Relaxed structures: In3Ga3AlSb7

In In3Ga3AlSb7, every Sb atom was replaced by P or As. Each began in the structure of In3Ga3AlSb7, and the atoms and the lattice relaxed within its symmetry.

In3Ga3AlAs7 (R3m), held on the lattice of In3Ga3AlSb7, relaxed in PBE (VASP):
{"group": "R3m", "cell": {"a": 4.526, "c": 77.675}, "sites": [["Al", "3a", 0, 0, 0.5701], ["As", "3a", 0, 0, 0.1067], ["As", "3a", 0, 0, 0.2476], ["As", "3a", 0, 0, 0.3943], ["As", "3a", 0, 0, 0.5361], ["As", "3a", 0, 0, 0.6771], ["As", "3a", 0, 0, 0.8238], ["As", "3a", 0, 0, 0.9647], ["Ga", "3a", 0, 0, 0.4288], ["Ga", "3a", 0, 0, 0.8582], ["Ga", "3a", 0, 0, 0.9991], ["In", "3a", 0, 0, 0.1441], ["In", "3a", 0, 0, 0.2849], ["In", "3a", 0, 0, 0.7145]]}
